Relaxed structures: HAlO2

A uniaxial stress strained a sheet of HAlO2 in its plane, at right angles to a shortest lattice vector. Positive strain is tensile. The atoms and the rest of the lattice relaxed, so that the only stress is the imposed one.

A sheet of HAlO2, -1.2% uniaxial strain in its plane, at right angles to a shortest lattice vector, relaxed in PBEsol (GPAW) (doubtful):
8
Lattice="3.6303 0 0 0 2.8977 0 0 0 18.5321" pbc="T T F"
H 0.133 0 6.624
O 0.939 0 7.172
Al 0.939 1.449 8.408
O 2.749 1.449 8.766
O 0.934 0 9.766
Al 2.754 0 10.124
O 2.754 1.449 11.36
H 1.948 1.449 11.908

A sheet of HAlO2, +1.2% uniaxial strain in its plane, at right angles to a shortest lattice vector, relaxed in PBEsol (GPAW) (doubtful):
8
Lattice="3.7184 0 0 0 2.8824 0 0 0 18.5321" pbc="T T F"
H 0.154 0 6.633
O 0.955 0 7.188
Al 0.957 1.441 8.429
O 2.81 1.441 8.767
O 0.951 0 9.765
Al 2.817 0 10.103
O 2.814 1.441 11.344
H 2.013 1.441 11.899

A sheet of HAlO2, +2.4% uniaxial strain in its plane, at right angles to a shortest lattice vector, relaxed in PBEsol (GPAW) (doubtful):
8
Lattice="3.7625 0 0 0 2.8755 0 0 0 18.5321" pbc="T T F"
H 0.164 0 6.637
O 0.963 0 7.195
Al 0.967 1.438 8.438
O 2.841 1.438 8.768
O 0.959 0 9.764
Al 2.848 0 10.094
O 2.844 1.438 11.337
H 2.045 1.438 11.895

A sheet of HAlO2, +2.4% uniaxial strain in its plane, at right angles to a shortest lattice vector, other dimensions held, relaxed in PBEsol (GPAW) (doubtful):
8
Lattice="3.7625 0 0 0 2.8897 0 0 0 18.5321" pbc="T T F"
H 0.165 0 6.638
O 0.962 0 7.199
Al 0.966 1.445 8.439
O 2.84 1.445 8.768
O 0.959 0 9.764
Al 2.848 0 10.093
O 2.843 1.445 11.333
H 2.047 1.445 11.895
